Crystal record: Ba2PbWO6 (I4/m)

This crystal was modelled from Ba2CaWO6 (I4/m) by replacing Ca by Pb.

How was it computed?
Structure relaxed by PBEsol in the program VASP. Also run on that structure: the hybrid HSE06@PBE (GPAW). Relaxed separately: the machine-learned potential MACE-MPA-0.

Computing times, on virtual CPUs of a shared server
Method | k-points | One run
PBEsol (VASP) | 7×7×7 | not given
r2SCAN (GPAW) | 7×7×7 | 9.4 min on 4 CPUs
HSE06@PBE (GPAW) | 4×4×4 | 7 min on 6 CPUs
MACE-MPA-0 | n/a | under 1 s on 1 CPU
One run is the wall time to compute the 10-atom cell from scratch, at fixed geometry with those k-points, plus any analysis of its bands, orbitals and charges, which differs between methods.

A machine-learned potential finds that this structure, once disturbed, distorts and gains at least 8 meV per atom. Spin-orbit coupling is left out of the properties listed below, though the crystal holds Pb and W.

What does the calculation predict?
Property | Method and value
Band gap (eV) | PBEsol gives 1.95, HSE06@PBE gives 3.17
Formation energy (eV/atom) | PBEsol gives −2.429
Volume per atom (Å³) | PBEsol gives 15.82, MACE-MPA-0 gives 16.98
Harmonic-mean electron mass (m_e) | PBEsol gives 0.659
Harmonic-mean hole mass (m_e) | PBEsol gives 0.41

In PBEsol the gap is direct; the valence edge is mainly O p and Pb s.

What is known of its stability?
At 0 K, MACE-MPA-0 finds it unstable, with imaginary vibration at the zone centre (down to 68i cm⁻¹).

Where are the atoms?
The crystal is tetragonal (I4/m). Its primitive cell in extended XYZ format, in Å:
10
Lattice="3.1191 -3.0803 -4.2483 3.1191 -3.0803 4.2483 -6.1042 0.0576 0" pbc="T T T"
O 4.498 -4.442 0
O 1.74 -1.719 0
O 2.718 -3.486 -1.845
O -2.584 -2.617 1.845
O 1.823 -4.393 0.57
O -1.689 -1.71 -0.57
Pb 0 0 0
Ba 0.067 -3.052 -2.124
Ba 0.067 -3.052 2.124
W 3.119 -3.08 0